Relaxed structures: Ir2Co2PtAl5

In Ir2Co2PtAl5, every Ir atom was replaced by Ni, Cu, Rh or Ag. Each began in the structure of Ir2Co2PtAl5, and the atoms and the lattice relaxed within its symmetry.

Ni2Co2PtAl5 (C2/m), held on the lattice of Ir2Co2PtAl5, spin-polarized, relaxed in PBEsol (VASP):
{"group": "C2/m", "cell": {"a": 13.211, "b": 4.041, "c": 5.138, "beta": 110.39}, "sites": [["Al", "2b", 0, 0.5, 0], ["Al", "4i", 0.1049, 0, 0.3914], ["Al", "4i", 0.2041, 0.5, 0.8077], ["Co", "4i", 0.0971, 0, 0.8975], ["Ni", "4i", 0.2035, 0.5, 0.2927], ["Pt", "2d", 0, 0.5, 0.5]]}
